Relaxed structures: FeTeSe

A uniaxial stress strained FeTeSe along [010]. Positive strain is tensile. Indices refer to the conventional cell of the ordered crystal (Pmn21). The atoms and the rest of the lattice relaxed, so that the only stress is the imposed one.

FeTeSe (Pmn21), relaxed in PBEsol (VASP):
{"group": "Pmn2_1", "cell": {"a": 3.702, "b": 4.944, "c": 5.939}, "sites": [["Fe", "2a", 0, 0.7345, 0.9986], ["Se", "2a", 0, 0.5272, 0.6371], ["Te", "2a", 0, 0.9734, 0.3643]]}

FeTeSe (Pmn21), -1.5% uniaxial strain along [010], relaxed in PBEsol (VASP):
{"group": "Pmn2_1", "cell": {"a": 3.722, "b": 4.87, "c": 5.952}, "sites": [["Fe", "2a", 0, 0.7345, 0.9986], ["Se", "2a", 0, 0.5268, 0.6377], ["Te", "2a", 0, 0.974, 0.3637]]}

FeTeSe (Pmn21), -0.75% uniaxial strain along [010], relaxed in PBEsol (VASP):
{"group": "Pmn2_1", "cell": {"a": 3.712, "b": 4.907, "c": 5.945}, "sites": [["Fe", "2a", 0, 0.7345, 0.9986], ["Se", "2a", 0, 0.527, 0.6374], ["Te", "2a", 0, 0.9737, 0.364]]}

FeTeSe (Pmn21), +0.75% uniaxial strain along [010], relaxed in PBEsol (VASP):
{"group": "Pmn2_1", "cell": {"a": 3.693, "b": 4.981, "c": 5.933}, "sites": [["Fe", "2a", 0, 0.7345, 0.9985], ["Se", "2a", 0, 0.5274, 0.6369], ["Te", "2a", 0, 0.9731, 0.3646]]}

FeTeSe (Pmn21), +1.5% uniaxial strain along [010], relaxed in PBEsol (VASP):
{"group": "Pmn2_1", "cell": {"a": 3.683, "b": 5.018, "c": 5.927}, "sites": [["Fe", "2a", 0, 0.7345, 0.9985], ["Se", "2a", 0, 0.5275, 0.6366], ["Te", "2a", 0, 0.9729, 0.3649]]}

FeTeSe (Pmn21), +1.5% uniaxial strain along [010], other dimensions held, relaxed in PBEsol (VASP):
{"group": "Pmn2_1", "cell": {"a": 3.702, "b": 5.018, "c": 5.939}, "sites": [["Fe", "2a", 0, 0.7347, 0.9985], ["Se", "2a", 0, 0.5272, 0.6366], ["Te", "2a", 0, 0.9733, 0.3648]]}
